Relaxed structures: Hf2ZrTiS8

In a sheet of Hf2ZrTiS8, every Zr atom was replaced by Mo or Sn. Each began in the structure of Hf2ZrTiS8, and the atoms and the in-plane lattice relaxed within its symmetry.

A sheet of Hf2MoTiS8, spin-polarized, unstable to distortion according to a learned potential, relaxed in PBEsol:
12
Lattice="0 -11.896 0 3.4142 0 0 0 0 15.9447" pbc="T T F"
S 1.707 -10.807 6.438
S 0 -7.991 6.492
S 1.707 -4.908 6.513
S 0 -2.03 6.538
Hf 0 -11.845 7.953
Mo 1.707 -8.911 7.972
Hf 0 -5.977 7.991
Ti 1.707 -2.963 7.972
S 0 -3.897 9.407
S 1.707 -1.019 9.432
S 0 -9.832 9.452
S 1.707 -7.016 9.507

A sheet of Hf2SnTiS8, relaxed in PBEsol:
12
Lattice="0 -12.359 0 3.5558 0 0 0 0 15.9566" pbc="T T F"
S 1.778 -11.335 6.341
S 0 -2.263 6.507
S 0 -8.097 6.601
S 1.778 -5.122 6.711
Hf 0 -0.098 7.71
Sn 1.778 -9.258 7.978
Ti 1.778 -3.079 7.978
Hf 0 -6.06 8.247
S 1.778 -1.035 9.246
S 0 -10.42 9.356
S 0 -3.894 9.45
S 1.778 -7.182 9.615
